Tetragonal ScRhInAl4 from first principles

This crystal was modelled from ScRhGaAl4 (P4/mmm) by replacing Ga by In.

How was it computed?
r2SCAN: meta-GGA DFT (our DFT code), gave the structure
HSE06: hybrid DFT (our DFT code), relaxed for itself
PBEsol: plane-wave DFT (our DFT code), relaxed for itself
PET-OMat-S: machine-learned potential, relaxed for itself

Computing times, on virtual CPUs of a shared AMD EPYC server
Method | k-points | One run
r2SCAN (our DFT code) | 10×10×6 | 47 s on 1 CPU
PBEsol (our DFT code) | 10×10×6 | 29 s on 1 CPU
MS0 (VASP) | 10×10×6 | not given
r2SCAN (our DFT code, second run) | 10×10×6 | 30 s on 1 CPU
HSE06 (our DFT code) | 8×8×5 | 38 s on 4 CPUs
PET-OMat-S | n/a | under 1 s on 1 CPU
PBEsol+DMFT (w2dynamics) | 10×10×6 | not given
One run is the wall time to compute the 7-atom cell from scratch, at fixed geometry with those k-points, plus any analysis of its bands, orbitals and charges, which differs between methods. DMFT's k-points and times are for primitive cells, which can have fewer atoms, and one run covers its bands and all the iterations of its loop.

HSE06 tends to make a metal's bands too wide and its moments too large, so a GGA is often nearer to measurement. The density of states is a broadened average over interpolated bands, and can be 20% or more from the value at the Fermi level itself.

Where are the atoms?
The crystal is tetragonal (P4/mmm). Its primitive cell in extended XYZ format, in Å:
7
Lattice="4.2684 0 0 0 4.2684 0 0 0 6.8219" pbc="T T T"
Al 0 2.134 2.076
Al 0 2.134 4.746
Al 2.134 0 2.076
Al 2.134 0 4.746
Sc 0 0 0
In 2.134 2.134 0
Rh 0 0 3.411

What does the calculation predict?
Property | r2SCAN | HSE06 | PBEsol | PET-OMat-S
Formation energy (eV/atom) | −0.642 | −0.697 | −0.591 | −0.575
Volume per atom (Å³) | 17.76 | 17.73 | 17.54 | 18.09
Bulk modulus (GPa) | 104 | 104 | 103 | 95
Density of states at E_F (states/eV per atom) | 0.27 | 0.23 | 0.29 | n/a
Shear modulus (GPa) | 64 | 62 | 60 | 53
Debye temperature from elasticity (K) | 454 | 447 | 441 | 417
Highest phonon at Γ (cm⁻¹) | n/a | 372 | 362 | 339

It has no band gap in r2SCAN, and the states at the Fermi level are mainly Al p and Sc d. It has none in HSE06 either. Dynamical mean-field theory (PBEsol+DMFT in w2dynamics; U = 4.5 eV and J = 0.67 eV on Rh d) describes the paramagnet at 600 K. Such results depend on U and J. The paramagnet is a Fermi liquid. It has a mass enhancement of 1.0 and no large unscreened d moment.

What is known of its stability?
At 0 K, PBEsol finds no imaginary vibration at the zone centre.